Triclinic Hg3GeO4 from first principles

The starting structure is a calculated one from the Alexandria database (agm006056008).

Structure relaxed by r2SCAN+D3(BJ) in the program VASP. Also run on that structure: the hybrid HSE06+D3(BJ) (VASP). Relaxed separately: rev-vdW-DF2 (VASP).

Computing times, on virtual CPUs of a shared Intel Xeon server
Method | k-points | One run
r2SCAN+D3(BJ) (VASP) | 5×5×5 | not given
r2SCAN+D3(BJ) (GPAW) | 5×5×5 | 6.5 min on 8 CPUs
rev-vdW-DF2 (VASP) | 5×5×5 | not given
r2SCAN+rVV10 (VASP) | 5×5×5 | not given
TASK (VASP) | 5×5×5 | not given
r2SCANh (VASP) | 3×3×3 | not given
HSE06+D3(BJ) (VASP) | 3×3×3 | not given
HSE06+BSE (VASP) | 6×6×6 | not given
One run is the wall time to compute the 8-atom cell from scratch, at fixed geometry with those k-points, plus any analysis of its bands, orbitals and charges, which differs between methods. The time of a method with +BSE in its name includes its semilocal bands and screening, but not the run whose gap it borrows.

Spin-orbit coupling is left out of the properties listed below, though the crystal holds Hg.

data_Hg3GeO4
_symmetry_space_group_name_H-M 'P1'
_symmetry_Int_Tables_number 1
_cell_length_a 5.185
_cell_length_b 5.523
_cell_length_c 5.715
_cell_angle_alpha 115.82
_cell_angle_beta 95.18
_cell_angle_gamma 104.88
loop_
_atom_site_label
_atom_site_fract_x
_atom_site_fract_y
_atom_site_fract_z
O1 0.3544 0.3037 0.8799
O2 0.3703 0.3473 0.4023
O3 0.7056 0.8207 0.3276
O4 0.8446 0.3238 0.1891
Ge1 0.5664 0.4466 0.2039
Hg1 0.9402 0.9371 0.9912
Hg2 0.1393 0.5685 0.6742
Hg3 0.5263 0.0716 0.5884

Ge has 4 O at 1.74 to 1.78 Å.

Band gap (eV): r2SCAN+D3(BJ) gives 2.06, HSE06+D3(BJ) gives 2.73, rev-vdW-DF2 gives 1.68
Formation energy (eV/atom): r2SCAN+D3(BJ) gives −0.869, rev-vdW-DF2 gives −0.834
Volume per atom (Å³): r2SCAN+D3(BJ) gives 17.31, rev-vdW-DF2 gives 17.89
Harmonic-mean electron mass (m_e): r2SCAN+D3(BJ) gives 0.582, rev-vdW-DF2 gives 0.603

In r2SCAN+D3(BJ) the gap is indirect; the valence edge is mainly O p and Hg s; the conduction edge is mainly O p, Hg s and Hg d. Excitons were added by the Bethe-Salpeter equation (HSE06+BSE, in VASP), on r2SCAN bands moved rigidly to the gap of HSE06+D3(BJ). The equation's k-mesh and limited bands can put its refractive index 5% off, or 10% near the absorption edge. HSE06's gap is often 1 to 3 eV too narrow in a wide-gap crystal, and about 1 eV in a thin film, which puts the excitons too low by as much, and an index up to 15% too high. In HSE06+BSE, the mean refractive index at 589 nm is 2.73.

At 0 K, the machine-learned potential MACE-MPA-0+D3(BJ) finds no imaginary vibration in a supercell of 64 atoms.